Relaxed structures: Sc2InAl2N5

Films of Sc2InAl2N5 with (110) faces were cut to different thicknesses. Each has the bulk's composition, and bare surfaces. Indices refer to the conventional cell of the ordered crystal (C2/m). The in-plane lattice was held at the bulk's, and all atoms relaxed.

The (110) surface of Sc2InAl2N5 (C2/m), 5.9 Å film, relaxed in PBE (VASP):
20
Lattice="5.4244 0 0 -1.8851 6.6979 0 0 0 18.2887" pbc="T T F"
N 1.648 0.207 6.471
Sc 2.867 3.61 6.565
In 5.104 0.351 7.202
N 3.775 1.985 7.364
Al 0.128 5.352 7.446
N 1.141 3.793 7.509
N 3.788 4.826 7.895
Al 2.268 1.125 8.025
Sc -0.451 2.98 8.875
N 0.959 6.281 9.019
N 0.811 1.351 9.27
Sc 2.222 4.653 9.414
Al -0.498 6.507 10.264
N 3.407 2.807 10.394
Al 1.643 2.281 10.843
N 0.63 3.839 10.779
N 3.42 5.648 10.925
In 3.975 0.584 11.086
Sc -1.096 4.023 11.724
N 2.007 0.728 11.818

The (110) surface of Sc2InAl2N5 (C2/m), 8.8 Å film, relaxed in PBE (VASP):
30
Lattice="5.4244 0 0 -1.8851 6.6979 0 0 0 21.2204" pbc="T T F"
N 1.49 0.247 6.5
Sc 2.771 3.556 6.501
In 4.935 0.28 7.171
N 3.635 1.943 7.298
Al 0.059 5.368 7.4
N 1.039 3.759 7.45
N 3.737 4.752 7.865
Al 2.105 1.16 8.116
Sc -0.573 2.984 8.744
N 0.922 6.284 8.928
N 0.58 1.235 9.358
Sc 2.177 4.532 9.373
N 3.053 2.621 10.195
Al -0.425 5.936 10.315
In 4.098 0.701 10.61
N 0.443 4.05 10.61
Al 1.311 2.164 10.905
N 3.257 5.479 11.026
Sc 4.133 3.568 11.848
N 2.191 0.167 11.862
N -0.036 1.816 12.292
Sc 1.459 5.116 12.476
Al 0.666 0.243 13.105
N 2.574 3.348 13.356
Al 0.827 2.732 13.821
N -0.153 4.341 13.77
N 2.675 6.157 13.922
In 3.261 1.122 14.049
N 1.281 1.155 14.72
Sc 3.539 4.544 14.72

The (110) surface of Sc2InAl2N5 (C2/m), 11.7 Å film, relaxed in PBE (VASP):
40
Lattice="5.4244 0 0 -1.8851 6.6979 0 0 0 24.1521" pbc="T T F"
N 1.547 0.23 6.512
Sc 2.841 3.566 6.526
In 4.985 0.278 7.138
N 3.686 1.929 7.274
Al 0.103 5.353 7.422
N 1.095 3.734 7.483
N 3.787 4.746 7.923
Al 2.154 1.184 8.144
Sc -0.521 2.94 8.784
N 0.951 6.265 8.929
N 0.599 1.143 9.406
Sc 2.171 4.473 9.371
N 3.044 2.595 10.104
Al -0.524 6.074 10.217
In 4.071 0.669 10.548
N 0.418 3.957 10.601
Al 1.364 2.117 11.144
N 3.248 5.485 11.123
N 2.117 0.24 11.776
Sc 4.087 3.559 11.759
N -0.231 1.63 12.376
Sc 1.338 5.009 12.393
N 2.178 3.083 13.029
Al -1.362 6.45 13.008
In 3.24 1.201 13.604
N -0.416 4.61 13.551
Al 0.525 2.494 13.935
N 2.382 5.972 14.049
N 1.287 0.726 14.746
Sc 3.255 4.095 14.781
N 4.475 2.302 15.223
Sc 0.522 5.628 15.368
Al 5.157 0.686 16.008
N 1.639 3.821 16.229
Al -0.102 3.215 16.73
N -1.094 4.833 16.669
N 1.74 6.638 16.878
In 2.326 1.591 17.014
N 0.339 1.639 17.641
Sc 2.585 5.001 17.626
